Magnetic moments of Cu5CdVO6 (Cc)

The starting structure is that of Ag5HgSbO6 (P-31c), with Sb replaced by V, Ag replaced by Cu, and Hg replaced by Cd.

Method
VASP relaxed the atoms and the lattice in PBE+U, with PBE PAW potentials (O, V_pv, Cu, Cd), a 520 eV cutoff, Gaussian smearing of 0.05 eV, U = 3.25 eV on V d and 5×5×2 k-points along the computed cell's own vectors. r2SCAN was run once at that geometry, with no U, from the same starting spins. The spins are collinear and spin–orbit coupling is left out, so no moment has an orbital part. An atom's moment is the part within a sphere round it, so the atoms' moments needn't add up to the cell's. In a test, such moments on V to Ni lay typically 0.2 to 0.4 μB from measured ordered moments. In a test, a search of spin orders like the one below ended with antiparallel spins for three in four known antiferromagnets, and with parallel ones for seven in eight ferromagnets.

Computing times, on virtual CPUs of a shared server
Method | k-points | Work | Runs | Total CPU time
PBE+U (VASP) | 5×5×2 | 1 cell of 26 atoms, relaxed | 15 | 36 h
r2SCAN (VASP) | 5×5×2 | 1 cell of 26 atoms, fixed geometry | 1 | 4.1 h
A total includes any relaxation, mostly from another method's geometry, and further runs for band edges, spin states, other properties or references, whose cells and meshes can differ.

In a metal, r2SCAN tends to overstate moments. The PBE+U formation energy is against the pure elements, each relaxed by the same method but with no U on V. It includes the fitted corrections of Wang et al. (2021) that the Materials Project uses: −0.687 eV for each O and −1.700 eV for each V. In a test on known compounds, such values lay typically 0.05 eV per atom from measured enthalpies, and over 0.18 in one case of ten. It doesn't show whether the crystal is stable against other compounds.

Structure
The crystal is monoclinic, Cc (No. 9), with a = 5.584 Å, b = 9.701 Å, c = 11.338 Å, β = 90.4°. These and the sites are of the conventional cell, and the computed one has 26 atoms.

Element | Site | Position | Spin moment in PBE+U (μB) | Spin moment in r2SCAN (μB)
O | 4a | 0.3512, 0.0185, 0.1444 | −0.06 | −0.06
O | 4a | 0.2921, 0.6630, 0.1461 | −0.05 | −0.05
O | 4a | 0.3620, 0.3086, 0.1529 | −0.07 | −0.07
O | 4a | 0.1470, 0.5247, 0.3495 | −0.07 | −0.07
O | 4a | 0.2060, 0.1623, 0.3547 | −0.07 | −0.06
O | 4a | 0.1462, 0.1886, 0.8558 | −0.05 | −0.05
V | 4a | 0.4960, 0.1628, 0.2504 | 1.14 | 1.00
Cu | 4a | 0.4968, 0.4982, 0.1246 | −0.20 | −0.20
Cu | 4a | 0, 0.0041, 0.8767 | −0.20 | −0.20
Cu | 4a | 0.0073, 0.5026, 0.4995 | −0.12 | −0.10
Cu | 4a | 0.2514, 0.2529, 0.4988 | −0.13 | −0.12
Cu | 4a | 0.2534, 0.2496, 0.0036 | −0.12 | −0.10
Cd | 4a | 0.4944, 0.1700, 0.7506 | 0.00 | 0.00

Results
Property | Method and value
Net spin moment of the 26-atom cell | PBE+U gives 0.06 μB, r2SCAN gives 0.00 μB
Formation energy | PBE+U gives −1.152 eV/atom
Volume | PBE+U gives 11.81 Å³ per atom

In PBE+U the state given has parallel spins, and no gap or one of under 0.1 eV. Its spins started with sizes of 3 μB on V and 1 μB on Cu. The crystal was first relaxed from a start with parallel spins, and one other pattern of signs was then tried at that geometry. The first state was taken further. The other had antiparallel spins that cancel, and lay 13 meV per atom of V above it. An order that wasn't tried may lie lower. While the symmetry was kept, the lowest of these states had partly filled d levels and no gap. So it was relaxed again with no symmetry, which lets the d orbitals fill otherwise. That lowered it by 18 meV per atom, and gave the structure and values here. The orders weren't compared again. Any distortions of under 0.02 Å were then averaged out. The crystal started in the space group P-31c and ended in Cc. That change may belong to this one state at 0 K, and need not be seen in a sample.